Relaxed structures: BiFeO3

In BiFeO3, every Fe atom was replaced by Sc, Mn or Ru. Each began in the structure of BiFeO3, and the atoms and the lattice relaxed within its symmetry.

BiMnO3 (R3), spin-polarized, not the ground state, relaxed in PBE (GPAW):
{"group": "R3", "cell": {"a": 5.615, "c": 13.902}, "sites": [["Bi", "3a", 0, 0, 0.0016], ["Bi", "3a", 0, 0, 0.5037], ["Mn", "3a", 0, 0, 0.2855], ["Mn", "3a", 0, 0, 0.7755], ["O", "9b", 0.0005, 0.571, 0.5499], ["O", "9b", 0.0346, 0.44, 0.0434]]}
